Relaxed structures: CdMg3SeTe3

In CdMg3SeTe3, one Mg atom in 12 (next to 1 Se and 3 Te) was replaced by Ga or In. All runs used one cell of 32 atoms, in which the atoms and the lattice relaxed.

Ga substituting for Mg (next to 1 Se and 3 Te) in CdMg3SeTe3 (Pmm2), 1 in 12, spin-polarized, relaxed in PBEsol (VASP):
32
Lattice="-8.9633 0.0007 -6.318 8.9633 0.0007 -6.318 0 -9.0081 -6.317" pbc="T T T"
Cd 0.005 -4.494 -15.643
Te -2.24 -9.002 -14.187
Te 6.722 -9.002 -14.187
Se -2.246 -4.499 -14.178
Se 2.241 -4.518 -14.171
Mg -2.251 -6.62 -12.717
Mg 2.241 -6.633 -12.695
Mg -2.245 -2.378 -12.71
Mg 2.241 -2.397 -12.708
Te -4.512 -6.707 -11.07
Te -0.014 -6.706 -11.066
Te 4.496 -6.706 -11.066
Te -4.484 -2.298 -11.067
Te -0.001 -2.283 -11.073
Te 4.482 -2.283 -11.073
Mg -0.012 -9.006 -9.518
Mg 4.494 -9.006 -9.518
Mg 0.007 -0.002 -9.501
Cd -4.486 -4.495 -9.325
Cd -0.001 -4.49 -9.343
Cd 4.483 -4.49 -9.343
Se -2.235 -4.5 -7.86
Se 2.241 -4.523 -7.856
Te -6.722 -0.015 -7.882
Te 2.241 0 -7.862
Ga 2.241 -6.66 -6.396
Mg -2.23 -6.621 -6.399
Mg -2.237 -2.379 -6.392
Mg 2.241 -2.384 -6.391
Te 0.03 -6.707 -4.752
Te 0.003 -2.299 -4.749
Mg -4.488 -0.002 -3.183

In substituting for Mg (next to 1 Se and 3 Te) in CdMg3SeTe3 (Pmm2), 1 in 12, spin-polarized, relaxed in PBEsol (VASP):
32
Lattice="-8.994 0.0042 -6.3441 8.994 0.0042 -6.3441 0 -9.043 -6.3382" pbc="T T T"
Cd -0.004 -4.486 -15.686
Te -2.263 -9.036 -14.223
Te 2.248 -9.016 -14.24
Te 6.76 -9.036 -14.223
Se -2.26 -4.506 -14.228
Se 2.248 -4.546 -14.231
Mg -2.225 -6.636 -12.766
Mg -2.252 -2.383 -12.764
Mg 2.248 -2.44 -12.75
Mg 2.248 -6.652 -12.741
Te 0.002 -6.725 -11.098
Te 4.495 -6.725 -11.098
Te -4.493 -2.317 -11.122
Te -0.007 -2.274 -11.13
Te -4.413 -6.739 -11.03
Te 8.91 -6.739 -11.03
Mg -0.013 -0.017 -9.511
Mg 4.51 -0.017 -9.511
Cd -0.02 -4.481 -9.401
Cd 4.517 -4.481 -9.401
Cd -4.493 -4.49 -9.342
Se 2.248 -4.408 -7.964
Te -6.745 -0.148 -8.007
Se -2.237 -4.511 -7.883
In 2.248 -6.701 -6.435
Mg -2.272 -6.64 -6.422
Mg -2.245 -2.387 -6.42
Mg 2.248 -2.344 -6.414
Te -4.49 -2.278 -4.786
Te -0.004 -2.321 -4.777
Mg -0.038 -0.011 -3.242
Mg 4.535 -0.011 -3.242
